Relaxed structures: NiIn3

Films of NiIn3 with (100) faces were cut to different thicknesses. Each has the bulk's composition, and bare surfaces. The in-plane lattice was held at the bulk's, and all atoms relaxed.

NiIn3 (P42/mnm), relaxed in PBEsol:
{"group": "P4_2/mnm", "cell": {"a": 6.763, "c": 7.227}, "sites": [["In", "4c", 0, 0.5, 0], ["In", "8j", 0.1571, 0.8429, 0.2426], ["Ni", "4f", 0.1479, 0.1479, 0]]}

NiIn3 (P42/mnm), relaxed in r2SCAN:
{"group": "P4_2/mnm", "cell": {"a": 6.811, "c": 7.282}, "sites": [["In", "4c", 0, 0.5, 0], ["In", "8j", 0.1563, 0.8437, 0.2395], ["Ni", "4f", 0.1522, 0.1522, 0]]}

The (100) surface of NiIn3 (P42/mnm), 6.8 Å film, relaxed in PBEsol:
16
Lattice="6.7634 0 0 0 7.2269 0 0 0 18.5058" pbc="T T F"
In 6.14 2.093 6.635
In 6.14 5.134 6.635
Ni 0.934 0 7.077
In 3.421 0 7.075
In 2.53 3.613 7.125
Ni 5.676 0 8.383
In 1.106 1.545 9.148
In 1.106 5.682 9.148
In 4.488 2.069 9.357
In 4.488 5.158 9.357
Ni 2.294 3.613 10.123
In 5.912 0 11.381
In 0.04 3.613 11.431
Ni 4.315 3.613 11.428
In 2.759 1.52 11.871
In 2.759 5.707 11.871

The (100) surface of NiIn3 (P42/mnm), 6.8 Å film, relaxed in r2SCAN:
16
Lattice="6.8117 0 0 0 7.2805 0 0 0 18.5058" pbc="T T F"
In 6.287 2.115 6.618
In 6.287 5.166 6.618
In 3.425 0 7.04
Ni 0.947 0 7.124
In 2.437 3.64 7.196
Ni 5.667 0 8.315
In 1.099 1.522 9.231
In 1.099 5.758 9.231
In 4.505 2.118 9.274
In 4.505 5.162 9.274
Ni 2.261 3.64 10.191
In 5.843 0 11.31
Ni 4.353 3.64 11.382
In 0.019 3.64 11.465
In 2.881 1.526 11.888
In 2.881 5.755 11.888

The (100) surface of NiIn3 (P42/mnm), 10.1 Å film, relaxed in PBEsol:
24
Lattice="6.7634 0 0 0 7.2269 0 0 0 21.8872" pbc="T T F"
In 5.867 2.003 6.709
In 5.867 5.224 6.709
In 3.122 3.613 6.821
Ni 0.867 0 7.067
In 3.444 0 7.112
Ni 5.715 0 8.598
In 1.319 1.797 8.733
In 1.319 5.43 8.733
In 4.401 1.949 9.649
In 4.401 5.278 9.649
Ni 2.403 3.613 10.136
In 0 0 10.944
In 0 3.613 10.944
Ni 4.36 3.613 11.751
In 2.362 1.949 12.238
In 2.362 5.278 12.238
In 5.445 1.797 13.154
In 5.445 5.43 13.154
Ni 1.048 0 13.289
In 3.32 0 14.775
Ni 5.897 0 14.82
In 3.641 3.613 15.066
In 0.897 2.003 15.178
In 0.897 5.224 15.178

The (100) surface of NiIn3 (P42/mnm), 10.1 Å film, relaxed in r2SCAN:
24
Lattice="6.8117 0 0 0 7.2805 0 0 0 21.8872" pbc="T T F"
In 3.231 3.64 6.63
In 5.868 1.948 6.689
In 5.868 5.333 6.689
Ni 0.852 0 7.11
In 3.438 0 7.104
Ni 5.719 0 8.641
In 1.35 1.883 8.646
In 1.35 5.397 8.646
In 4.423 1.981 9.646
In 4.423 5.299 9.646
Ni 2.406 3.64 10.138
In 0 0 10.944
In 0 3.64 10.944
Ni 4.406 3.64 11.75
In 2.389 1.981 12.241
In 2.389 5.299 12.241
Ni 1.092 0 13.246
In 5.462 1.883 13.242
In 5.462 5.397 13.242
In 3.374 0 14.783
Ni 5.96 0 14.777
In 0.944 1.948 15.198
In 0.944 5.333 15.198
In 3.581 3.64 15.258

The (100) surface of NiIn3 (P42/mnm), 13.5 Å film, relaxed in PBEsol:
32
Lattice="6.7634 0 0 0 7.2269 0 0 0 25.2687" pbc="T T F"
In 5.843 1.956 6.581
In 5.843 5.271 6.581
In 3.13 3.613 6.796
Ni 0.861 0 7.01
In 3.437 0 7.08
Ni 5.725 0 8.601
In 1.26 1.78 8.716
In 1.26 5.447 8.716
In 4.398 1.984 9.599
In 4.398 5.243 9.599
Ni 2.382 3.613 10.128
In 6.704 3.613 10.905
In 6.619 0 10.957
Ni 4.352 3.613 11.935
In 2.329 1.805 12.01
In 2.329 5.422 12.01
Ni 0.97 0 13.333
In 5.711 1.808 13.258
In 5.711 5.418 13.258
In 3.237 3.613 14.311
In 3.322 0 14.363
Ni 5.764 0 15.141
In 1.016 1.63 15.669
In 1.016 5.597 15.669
In 4.641 1.833 16.553
In 4.641 5.393 16.553
Ni 2.343 3.613 16.668
In 0.056 3.613 18.188
Ni 4.243 3.613 18.259
In 6.512 0 18.473
In 2.461 1.658 18.688
In 2.461 5.569 18.688

The (100) surface of NiIn3 (P42/mnm), 16.9 Å film, relaxed in PBEsol:
40
Lattice="6.7634 0 0 0 7.2269 0 0 0 28.6501" pbc="T T F"
In 5.834 1.959 6.56
In 5.834 5.267 6.56
In 3.049 3.613 6.756
Ni 0.843 0 7.001
In 3.422 0 7.048
Ni 5.709 0 8.607
In 1.227 1.767 8.725
In 1.227 5.46 8.725
In 4.378 2.002 9.562
In 4.378 5.225 9.562
Ni 2.364 3.613 10.125
In 6.689 3.613 10.912
In 6.563 0 10.975
Ni 4.345 3.613 11.941
In 2.339 1.801 11.99
In 2.339 5.426 11.99
Ni 0.997 0 13.322
In 5.695 1.781 13.277
In 5.695 5.446 13.277
In 3.382 0 14.325
In 3.382 3.613 14.325
Ni 5.766 0 15.328
In 1.069 1.781 15.373
In 1.069 5.446 15.373
In 4.424 1.801 16.66
Ni 2.418 3.613 16.709
In 4.424 5.426 16.66
In 0.2 0 17.676
In 0.074 3.613 17.738
Ni 4.399 3.613 18.525
In 2.385 2.002 19.088
In 2.385 5.225 19.088
In 5.537 1.767 19.925
In 5.537 5.46 19.925
Ni 1.054 0 20.043
In 3.341 0 21.603
Ni 5.921 0 21.65
In 3.715 3.613 21.895
In 0.929 1.959 22.091
In 0.929 5.267 22.091

The (100) surface of NiIn3 (P42/mnm), 16.9 Å film, relaxed in r2SCAN:
40
Lattice="6.8117 0 0 0 7.2805 0 0 0 28.6501" pbc="T T F"
In 5.832 1.862 6.468
In 3.206 3.64 6.544
In 5.832 5.418 6.468
Ni 0.835 0 6.998
In 3.408 0 7.05
Ni 5.711 0 8.609
In 1.225 1.842 8.631
In 1.225 5.439 8.631
In 4.398 2.045 9.513
In 4.398 5.235 9.513
Ni 2.35 3.64 10.102
In 6.635 0 10.932
In 6.721 3.64 10.903
In 2.364 1.828 11.966
Ni 4.386 3.64 11.959
In 2.364 5.453 11.966
Ni 1.035 0 13.273
In 5.735 1.762 13.274
In 5.735 5.519 13.274
In 3.406 0 14.325
In 3.406 3.64 14.325
Ni 5.777 0 15.377
In 1.076 1.762 15.376
In 1.076 5.519 15.376
In 4.448 1.828 16.684
Ni 2.425 3.64 16.691
In 4.448 5.453 16.684
In 0.177 0 17.718
In 0.09 3.64 17.747
Ni 4.461 3.64 18.548
In 2.414 2.045 19.137
In 2.414 5.235 19.137
Ni 1.101 0 20.041
In 5.587 1.842 20.02
In 5.587 5.439 20.02
In 3.404 0 21.6
Ni 5.977 0 21.652
In 3.606 3.64 22.106
In 0.98 1.862 22.182
In 0.98 5.418 22.182
